Crystal record: MgLaZnIn2 (I4mm)

The starting structure is a calculated one from the Open Quantum Materials Database.

We optimised the atoms and lattice with plane-wave r2SCAN in our DFT code, keeping the symmetry. For comparison we relaxed it with the hybrid HSE06 (our DFT code).

Computing times, on virtual CPUs of a shared AMD EPYC server
Method | k-points | One run
r2SCAN (our DFT code) | 9×9×9 | 77 s on 1 CPU
r2SCAN+rVV10 (VASP) | 9×9×9 | not given
HSE06 (our DFT code) | 7×7×7 | 64 s on 4 CPUs
One run is the wall time to compute the 5-atom cell from scratch, at fixed geometry with those k-points, plus any analysis of its bands, orbitals and charges, which differs between methods.

The plasma energy is the unscreened one, from the bands' slopes on the Fermi surface, which was sampled on a fine grid of its own, and not on the k-mesh. It is not the plasmon's energy, which is shifted by transitions between bands. Among metals that have been measured, Drude fits to optical data mostly come within 10% of such values for simple and noble metals. They are up to about 40% lower for transition metals and their compounds, and lower still for strongly correlated ones. The mean over directions is a root mean square, and can be far from the value in any one direction: here the values in the basal plane and along c differ by a factor of up to 1.7. The resistivity is only the part that phonons cause in a perfect, ordered crystal, by the Boltzmann equation with harmonic phonons and no thermal expansion. In tests, half of 74 compounds measured 1.1 to 2 times r2SCAN's value, or 1.2 to 2.1 times PBEsol's, in part from their defects. A quarter measured more, carbides often several times as much, and a few about a third less than was computed. The mean over directions is the inverse of the mean conductivity, and is near a polycrystal's value. HSE06 tends to make a metal's bands too wide and its moments too large, so a GGA is often nearer to measurement.

Formation energy (eV/atom): r2SCAN gives −0.422, HSE06 gives −0.413
Volume per atom (Å³): r2SCAN gives 24.35, HSE06 gives 24.47
Resistivity from phonons at 300 K (mean over directions), in μΩ cm: r2SCAN gives 22.0
Drude plasma energy (mean over directions), in eV: r2SCAN gives 4.06

It has no band gap in r2SCAN, and the states at the Fermi level are mainly La d and In p. It has none in HSE06 either.

At 0 K, r2SCAN finds no imaginary vibration in a supercell of 135 atoms.

The crystal is tetragonal, I4mm (No. 107), with a = 4.531 Å, c = 11.860 Å. Its sites are Mg 2a (0, 0, 0.6151); Zn 2a (0, 0, 0.4002); In 4b (0, 1/2, 0.2645); La 2a (0, 0, 0.9992).